Crystal record: RbSrF3 (Pm-3m)

This crystal was modelled from CsEuF3 (Pm-3m) by replacing Cs by Rb, then replacing Eu by Sr.

How was it computed?
Structure relaxed by PBEsol in the program VASP. Also run on that structure: the hybrid HSE06 (VASP). Relaxed separately: the machine-learned potential SevenNet-0 and r2SCAN (VASP).

Computing times, on virtual CPUs of a shared AMD EPYC server
Method | k-points | One run
PBEsol (VASP) | 8×8×8 | 78 s on 1 CPU
r2SCAN (VASP) | 8×8×8 | 1.7 min on 2 CPUs
mBEEF (VASP) | 8×8×8 | 2.2 min on 2 CPUs
HSE06 (VASP) | 8×8×8 | 8.5 min on 16 CPUs
M06-SX (VASP) | 4×4×4 | 2 min on 8 CPUs
SevenNet-0 | n/a | under 1 s on 1 CPU
One run is the wall time to compute the 5-atom cell from scratch, at fixed geometry with those k-points, plus any analysis of its bands, orbitals and charges, which differs between methods. HSE06 (VASP) takes its exact exchange from every second k-point along each axis.

A machine-learned potential finds that this structure, once disturbed, distorts and gains at least 33 meV per atom.

What does the calculation predict?
Property | PBEsol | HSE06 | SevenNet-0 | r2SCAN
Band gap (eV) | 5.71 | 7.83 | n/a | 6.54
Formation energy (eV/atom) | −3.376 | n/a | −3.371 | −3.632
Volume per atom (Å³) | 20.95 | n/a | 22.09 | 21.18
Bulk modulus (GPa) | 44 | n/a | 37 | 45
Harmonic-mean electron mass (m_e) | 0.516 | n/a | n/a | 0.525
Shear modulus (GPa) | 20 | n/a | 19 | 21
Debye temperature from elasticity (K) | 282 | n/a | 274 | 287
Highest TO phonon at Γ (cm⁻¹) | 372 | n/a | 340 | 386

In PBEsol the gap is direct; the valence edge is mainly F p; the conduction edge is mainly Rb s and F s.

What is known of its stability?
At 0 K, PBEsol finds it unstable, with imaginary vibration at the zone centre (down to 58i cm⁻¹).

Where are the atoms?
The crystal is cubic (Pm-3m). Its primitive cell in extended XYZ format, in Å:
5
Lattice="4.7139 0 0 0 4.7139 0 0 0 4.7139" pbc="T T T"
F 0 2.357 2.357
F 2.357 0 2.357
F 2.357 2.357 0
Rb 0 0 0
Sr 2.357 2.357 2.357

Sr has 6 F at 2.36 Å.